Relaxed structures: NaSbO3

Biaxial strain was applied to NaSbO3 in the (0001) plane. Positive strain is tensile. The atoms and the rest of the lattice relaxed, so that the only stress is the imposed one.

NaSbO3 (R-3), relaxed in revPBE (SIESTA):
{"group": "R-3", "cell": {"a": 5.495, "c": 16.652}, "sites": [["Na", "6c", 0, 0, 0.3635], ["O", "18f", 0.0105, 0.619, 0.4294], ["Sb", "6c", 0, 0, 0.161]]}

NaSbO3 (R-3), -1.2% biaxial strain in the (0001) plane, relaxed in PBE (VASP):
{"group": "R-3", "cell": {"a": 5.32, "c": 16.37}, "sites": [["Na", "6c", 0, 0, 0.3603], ["O", "18f", 0.0101, 0.6232, 0.4299], ["Sb", "6c", 0, 0, 0.1612]]}

NaSbO3 (R-3), -1.2% biaxial strain in the (0001) plane, relaxed in revPBE (SIESTA):
{"group": "R-3", "cell": {"a": 5.429, "c": 16.739}, "sites": [["Na", "6c", 0, 0, 0.3615], ["O", "18f", 0.0106, 0.3893, 0.4295], ["Sb", "6c", 0, 0, 0.161]]}

NaSbO3 (R-3), +1.2% biaxial strain in the (0001) plane, relaxed in PBE (VASP):
{"group": "R-3", "cell": {"a": 5.449, "c": 16.161}, "sites": [["Na", "6c", 0, 0, 0.3635], ["O", "18f", 0.0099, 0.3914, 0.4297], ["Sb", "6c", 0, 0, 0.1611]]}

NaSbO3 (R-3), +1.2% biaxial strain in the (0001) plane, relaxed in revPBE (SIESTA):
{"group": "R-3", "cell": {"a": 5.561, "c": 16.569}, "sites": [["Na", "6c", 0, 0, 0.3648], ["O", "18f", 0.0104, 0.3933, 0.4293], ["Sb", "6c", 0, 0, 0.161]]}

NaSbO3 (R-3), +2.4% biaxial strain in the (0001) plane, relaxed in PBE (VASP):
{"group": "R-3", "cell": {"a": 5.514, "c": 16.065}, "sites": [["Na", "6c", 0, 0, 0.3651], ["O", "18f", 0.0099, 0.6166, 0.4295], ["Sb", "6c", 0, 0, 0.1611]]}

NaSbO3 (R-3), +2.4% biaxial strain in the (0001) plane, relaxed in revPBE (SIESTA):
{"group": "R-3", "cell": {"a": 5.627, "c": 16.488}, "sites": [["Na", "6c", 0, 0, 0.366], ["O", "18f", 0.0105, 0.6155, 0.4292], ["Sb", "6c", 0, 0, 0.161]]}

NaSbO3 (R-3), +2.4% biaxial strain in the (0001) plane, other dimensions held, relaxed in PBE (VASP):
{"group": "R-3", "cell": {"a": 5.514, "c": 16.263}, "sites": [["Na", "6c", 0, 0, 0.3654], ["O", "18f", 0.0095, 0.6162, 0.4302], ["Sb", "6c", 0, 0, 0.1614]]}

NaSbO3 (R-3), +2.4% biaxial strain in the (0001) plane, other dimensions held, relaxed in revPBE (SIESTA):
{"group": "R-3", "cell": {"a": 5.627, "c": 16.653}, "sites": [["Na", "6c", 0, 0, 0.3664], ["O", "18f", 0.0102, 0.6151, 0.4298], ["Sb", "6c", 0, 0, 0.1613]]}
